Tetragonal La2MnZnAs2S2 from first principles

La2MnZnAs2S2 was derived from La2MnZnAs2O2 (P-4m2) by replacing O by S.

Method
The geometry is from PBEsol (VASP, 520 eV cutoff) under symmetry constraints. Single-point runs followed with the hybrid HSE06 (VASP) and TPSS (VASP).

Computing times, on virtual CPUs of a shared Intel Xeon server
Method | k-points | One run
PBEsol (VASP) | 6×6×4 | not given
TPSS (VASP) | 6×6×4 | not given
TM (VASP) | 6×6×4 | not given
HSE06 (VASP) | 6×6×4 | not given
PBEsol+DMFT (w2dynamics) | 8×8×4 | 11 min on 8 CPUs
One run is the wall time to compute the 16-atom cell from scratch, at fixed geometry with those k-points, plus any analysis of its bands, orbitals and charges, which differs between methods. HSE06 (VASP) takes its exact exchange from every second k-point along each axis. DMFT's k-points and times are for primitive cells, which can have fewer atoms, and one run covers its bands and all the iterations of its loop.

The formation energy's elemental references include antiferromagnetic fcc Mn and the S8 molecule. Bulk La2MnZnAs2S2 was computed with one antiparallel order, which can lower its symmetry. At its relaxed geometry under PBEsol, the parallel order ends about 280 meV per magnetic atom higher, and no other order was tried.

Structure
The crystal is tetragonal (P-4m2). Its 16-atom cell in extended XYZ format, in Å:
16
Lattice="-4.4333 -4.4333 0 -4.4333 4.4333 0 0 0 -8.9425" pbc="T T T"
S -2.217 -2.217 -4.471
S 0 0 -4.471
S -2.217 2.217 -4.471
S -4.433 0 -4.471
Mn 0 0 0
Mn -4.433 0 0
Zn -2.217 -2.217 0
Zn -2.217 2.217 0
As -4.433 -2.217 -1.309
As -6.65 0 -7.633
As -4.433 2.217 -1.309
As -2.217 0 -7.633
La -4.433 -2.217 -6.082
La -6.65 0 -2.861
La -4.433 2.217 -6.082
La -2.217 0 -2.861

La has 4 S at 2.74 Å; Mn has 4 As at 2.57 Å; Zn has 4 As at 2.57 Å.

Properties
Property | Method and value
Band gap (eV) | PBEsol gives 0.02, HSE06 gives 0.78, TPSS gives 0.13
Formation energy (eV/atom) | PBEsol gives −1.082
Volume per atom (Å³) | PBEsol gives 21.97

Dynamical mean-field theory (PBEsol+DMFT in w2dynamics; U = 6.8 eV and J = 0.76 eV on Mn d; a static U of 2 eV on As p and 3 eV on S p; no 4f states) describes the paramagnet at 600 K. Such results depend on U and J, and some true Mott insulators stay metals. The paramagnet is a metal whose carriers scatter off the localised d electrons of Mn, so no mass enhancement is given. It has unscreened d moments of up to 4.6 μB.